RbKAg2Se2 (P-3m1)

The starting structure is a calculated one from the Open Quantum Materials Database.

Structure relaxed by r2SCAN in the program VASP. Also run on that structure: the hybrid HSE06 (VASP). Relaxed separately: PBEsol (VASP) and the machine-learned potential PET-OMat-S+D3(BJ).

Computing times, on virtual CPUs of a shared Intel Xeon server
Method | k-points | One run
r2SCAN (VASP) | 6×6×3 | not given
r2SCAN (GPAW) | 6×6×3 | 1.9 min on 2 CPUs
PBEsol (VASP) | 6×6×3 | not given
SCAN (GPAW) | 6×6×3 | 2 min on 2 CPUs
revM11 (VASP) | 4×4×2 | not given
HSE06 (VASP) | 4×4×2 | not given
PET-OMat-S+D3(BJ) | n/a | under 1 s on 1 CPU
One run is the wall time to compute the 6-atom cell from scratch, at fixed geometry with those k-points, plus any analysis of its bands, orbitals and charges, which differs between methods.

The crystal is trigonal (P-3m1). Its primitive cell in fractional coordinates:
a, b, c = 4.55, 4.55, 9.529 Å; α, β, γ = 90°, 90°, 120°
K 0 0 0.5
Se 0.3333 0.6667 0.7399
Se 0.6667 0.3333 0.2601
Rb 0 0 0
Ag 0.3333 0.6667 0.2613
Ag 0.6667 0.3333 0.7387

Property | Method and value
Band gap (eV) | r2SCAN gives 0.55, HSE06 gives 1.10, PBEsol gives 0.05
Formation energy (eV/atom) | r2SCAN gives −0.817, PBEsol gives −0.662, PET-OMat-S+D3(BJ) gives −0.670
Volume per atom (Å³) | r2SCAN gives 28.48, PBEsol gives 27.73, PET-OMat-S+D3(BJ) gives 27.85
Bulk modulus (GPa) | PBEsol gives 32, PET-OMat-S+D3(BJ) gives 31
Harmonic-mean electron mass (m_e) | r2SCAN gives 0.089
Harmonic-mean hole mass (m_e) | r2SCAN gives 0.17
Shear modulus (GPa) | PBEsol gives 17, PET-OMat-S+D3(BJ) gives 18
Debye temperature from elasticity (K) | PBEsol gives 205, PET-OMat-S+D3(BJ) gives 207

In r2SCAN the gap is direct; the valence edge is mainly Se p and Ag d; the conduction edge is mainly Ag s and Se s. revM11 typically makes a semiconductor's gap 4.3 eV too wide. The hybrid revM11 in the program VASP disagrees on the band gap, giving 5.57 eV.

At 0 K, r2SCAN finds no imaginary vibration at the zone centre.